Crystal record: Sr2NiB2O6 (P21/c)

The starting structure is that of Sr2CuB2O6 (P21/c), with Cu replaced by Ni.

Method
VASP relaxed the atoms and the lattice in PBE+U, with PBE PAW potentials (B, O, Ni_pv, Sr_sv), a 520 eV cutoff, Gaussian smearing of 0.05 eV, U = 6.2 eV on Ni d and 5×3×4 k-points along the computed cell's own vectors. r2SCAN was run once at that geometry, with no U, from the same starting spins. The spins are collinear and spin–orbit coupling is left out, so no moment has an orbital part. An atom's moment is the part within a sphere round it, so the atoms' moments needn't add up to the cell's. In a test, such moments on V to Ni lay typically 0.2 to 0.4 μB from measured ordered moments. In a test, a search of spin orders like the one below ended with antiparallel spins for three in four known antiferromagnets, and with parallel ones for seven in eight ferromagnets.

Computing times, on virtual CPUs of a shared server
Method | k-points | Work | Runs | Total CPU time
PBE+U (VASP) | 5×3×4 | 1 cell of 22 atoms, relaxed | 4 | 16 h
r2SCAN (VASP) | 5×3×4 | 1 cell of 22 atoms, fixed geometry | 1 | 75 min
A total includes any relaxation, mostly from another method's geometry, and further runs for band edges, spin states, other properties or references, whose cells and meshes can differ.

The PBE+U formation energy is against the pure elements, each relaxed by the same method but with no U on Ni. It includes the fitted corrections of Wang et al. (2021) that the Materials Project uses: −0.687 eV for each O and −2.541 eV for each Ni. In a test on known compounds, such values lay typically 0.05 eV per atom from measured enthalpies, and over 0.18 in one case of ten. It doesn't show whether the crystal is stable against other compounds.

Results
Property | Method and value
Net spin moment of the 22-atom cell | PBE+U gives 4.00 μB, r2SCAN gives 4.00 μB
Formation energy | PBE+U gives −2.805 eV/atom
Volume | PBE+U gives 12.94 Å³ per atom

In PBE+U the state given has parallel spins, and a gap at the computed k-points. Its spins started with sizes of 3 μB on Ni. The crystal was first relaxed from a start with parallel spins, and one other pattern of signs was then tried at that geometry. The first state is the one given. The other had antiparallel spins that cancel, and lay within 1 meV per atom of Ni of it, above or below. So small a difference leaves the true order open. The relaxation kept the symmetry of the atoms and their starting spins. Any distortions of under 0.02 Å were then averaged out.

Structure
The crystal is monoclinic (P21/c). Its 22-atom cell in POSCAR format:
Sr2NiB2O6
1.0
5.9007 0 -0.0208
0 8.8603 0
-2.8533 0 5.4562
B O Ni Sr
4 12 2 4
Direct
0.191 0.2495 0.8385
0.809 0.7505 0.1615
0.191 0.2505 0.3385
0.809 0.7495 0.6615
0.0413 0.6942 0.6889
0.9587 0.1942 0.8111
0.602 0.6588 0.6131
0.602 0.8412 0.1131
0.398 0.1588 0.8869
0.398 0.3412 0.3869
0.7883 0.5927 0.1821
0.2117 0.0927 0.3179
0.2117 0.4073 0.8179
0.7883 0.9073 0.6821
0.0413 0.8058 0.1889
0.9587 0.3058 0.3111
0 0.5 0.5
0 0 0
0.3349 0.6074 0.1584
0.6651 0.1074 0.3416
0.6651 0.3926 0.8416
0.3349 0.8926 0.6584

Spin moments in μB, in the same order of atoms:
PBE+U: 0.00 0.00 0.00 0.00 0.04 0.04 0.00 0.00 0.00 0.00 0.05 0.05 0.05 0.05 0.04 0.04 1.77 1.77 0.00 0.00 0.00 0.00
r2SCAN: 0.00 0.00 0.00 0.00 0.06 0.06 0.01 0.01 0.01 0.01 0.09 0.09 0.09 0.09 0.06 0.06 1.66 1.66 0.00 0.00 0.00 0.00